Crystal record: V3Co4NiSi4 (Pm)

The starting structure is that of VCoSi (Pnma), with 1/4 of the V replaced by Ni in one ordered arrangement.

How was it computed?
We optimised the atoms and lattice with plane-wave PBE in VASP, keeping the symmetry. For comparison we relaxed it with the machine-learned potential PET-OMat-S.

Computing times, on virtual CPUs of a shared server
Method | k-points | One run
PBE (VASP) | 6×9×5 | 3.6 min on 16 CPUs
PET-OMat-S | n/a | under 1 s on 1 CPU
One run is the wall time to compute the 12-atom cell from scratch, at fixed geometry with those k-points, plus any analysis of its bands, orbitals and charges, which differs between methods.

The spins were started parallel, and another order may lie lower. The k-mesh alone can make changes of about 3% in the density of states, so its trend here is hardly resolved.

Where are the atoms?
data_V3Co4NiSi4
_symmetry_space_group_name_H-M 'Pm'
_symmetry_Int_Tables_number 6
_cell_length_a 5.863
_cell_length_b 3.567
_cell_length_c 6.841
_cell_angle_alpha 90
_cell_angle_beta 90.48
_cell_angle_gamma 90
loop_
_atom_site_label
_atom_site_fract_x
_atom_site_fract_y
_atom_site_fract_z
Si1 0.7811 0 0.6317
Si2 0.2543 0 0.8719
Si3 0.2337 0.5 0.3736
Si4 0.7303 0.5 0.1194
V1 0.4793 0.5 0.6781
V2 0.024 0 0.1799
V3 0.531 0 0.3261
Co1 0.6427 0 0.9394
Co2 0.1531 0 0.5565
Co3 0.8521 0.5 0.4333
Co4 0.3504 0.5 0.0563
Ni1 0.9679 0.5 0.8337

What does the calculation predict?
Method | Formation energy (eV/atom) | Spin moment per atom (μB) | Volume per atom (Å³) | Bulk modulus (GPa)
PBE | −0.521 | 0.14 | 11.92 | n/a
PET-OMat-S | −0.520 | n/a | 11.91 | 195

It has no band gap in PBE, and the states at the Fermi level are mainly V d and Co d. PBE in the program GPAW has no result, as it didn't converge within the allowed steps.

What is known of its stability?
At 0 K, PET-OMat-S finds no imaginary vibration in a supercell of 24 atoms.